Al6NP4As (P3m1)

Al6NP4As was built from In6NP4As (P3m1; itself made from InP by substitution) by replacing In by Al.

Method
The geometry is from r2SCAN (VASP, 520 eV cutoff) under symmetry constraints. Values from the hybrid HSE06 (VASP) and PBEsol (VASP) follow a separate relaxation.

Computing times, on virtual CPUs of a shared AMD EPYC server
Method | k-points | One run
r2SCAN (VASP) | 8×8×1 | 1.9 min on 1 CPU
PBEsol (VASP) | 8×8×1 | 46 s on 1 CPU
HSEsol (VASP) | 4×4×1 | 67 s on 16 CPUs
HSE06 (VASP) | 4×4×1 | 47 s on 16 CPUs
One run is the wall time to compute the 12-atom cell from scratch, at fixed geometry with those k-points, plus any analysis of its bands, orbitals and charges, which differs between methods. Semilocal runs correct the energies, forces and stresses of HSEsol (VASP) and HSE06 (VASP) for a coarse k-mesh, and a single run's time leaves them out.

A machine-learned potential finds that this structure, once disturbed, distorts and gains at least 52 meV per atom. The formation energy's elemental references include orthorhombic P. The HSE06 k-mesh is coarse, which can put its gap about 0.1 eV off.

Structure
The crystal is trigonal (P3m1). Its primitive cell in fractional coordinates:
a, b, c = 3.775, 3.775, 18.551 Å; α, β, γ = 90°, 90°, 120°
N 0 0 0.6193
P 0 0 0.1262
P 0.3333 0.6667 0.2987
P 0.6667 0.3333 0.4711
P 0.6667 0.3333 0.9539
As 0.3333 0.6667 0.7762
Al 0 0 0.999
Al 0.3333 0.6667 0.1714
Al 0.6667 0.3333 0.3438
Al 0 0 0.5178
Al 0.3333 0.6667 0.6457
Al 0.6667 0.3333 0.8268

Properties
Method | Band gap (eV) | Formation energy (eV/atom) | Volume per atom (Å³) | Bulk modulus (GPa)
r2SCAN | 0.70 | −0.676 | 19.08 | 95
HSE06 | 1.00 | −0.642 | 19.05 | n/a
PBEsol | 0.19 | −0.516 | 19.08 | 90

In r2SCAN the gap is direct; the valence edge is mainly As p.

Stability
At 0 K, PBEsol finds no imaginary vibration at the zone centre, though the machine-learned potential SevenNet-l3i5 finds it unstable, with imaginary vibration at the zone centre (down to 99i cm⁻¹).